Ba2Al3Ge (P-6m2)

This crystal was modelled from Sr2Al3Ge (P-6m2) by replacing Sr by Ba.

r2SCAN: meta-GGA DFT (our DFT code), gave the structure
PBEsol: plane-wave DFT (our DFT code), relaxed for itself

Computing times, on virtual CPUs of a shared AMD EPYC server
Method | k-points | One run
r2SCAN (our DFT code) | 11×11×4 | 42 s on 1 CPU
PBEsol (our DFT code) | 11×11×4 | 36 s on 1 CPU
TASK (VASP) | 11×11×4 | not given
revTPSS (VASP) | 11×11×4 | not given
HSE06 (our DFT code) | 9×9×3 | 53 s on 4 CPUs
One run is the wall time to compute the 6-atom cell from scratch, at fixed geometry with those k-points, plus any analysis of its bands, orbitals and charges, which differs between methods.

The plasma energy is the unscreened one, from the bands' slopes on the Fermi surface, which was sampled on a fine grid of its own, and not on the k-mesh. It is not the plasmon's energy, which is shifted by transitions between bands. Among metals that have been measured, Drude fits to optical data mostly come within 10% of such values for simple and noble metals. They are up to about 40% lower for transition metals and their compounds, and lower still for strongly correlated ones. The mean over directions is a root mean square, and can be far from the value in any one direction: here the values in the basal plane and along c differ by a factor of up to 3.0. The product ρλ of resistivity and mean free path follows from the Fermi surface alone, which was sampled on a fine grid of its own, and not on the k-mesh. It assumes one mean free path λ for all electrons, and gives neither ρ nor λ by itself. The smaller it is, the less resistivity a thin film's or wire's surfaces add. As a guide to real films it is rough: among metals that have been measured, fits to resistivity against thickness match it for some, and are larger for most, at times tenfold. The mean over directions is a harmonic one, and can be far from the value in any one direction: here the values in the basal plane and along c differ by a factor of up to 7.5.

Property | r2SCAN | PBEsol
Formation energy (eV/atom) | −0.407 | −0.330
Volume per atom (Å³) | 30.11 | 28.96
Drude plasma energy (mean over directions), in eV | 2.98 | 3.07
Resistivity times mean free path, ρλ (mean over directions), in 10⁻¹⁶ Ω m² | 24.3 | 22.6

It has no band gap in r2SCAN. It has none in HSE06 either.

At 0 K, PBEsol finds an imaginary vibration in a supercell of 600 atoms, which may only come from too few k-points.

The crystal is hexagonal (P-6m2). Its primitive cell in fractional coordinates:
a, b, c = 4.471, 4.471, 10.437 Å; α, β, γ = 90°, 90°, 120°
Al 0.3333 0.6667 0
Al 0.3333 0.6667 0.5
Al 0.6667 0.3333 0
Ge 0.6667 0.3333 0.5
Ba 0 0 0.2483
Ba 0 0 0.7517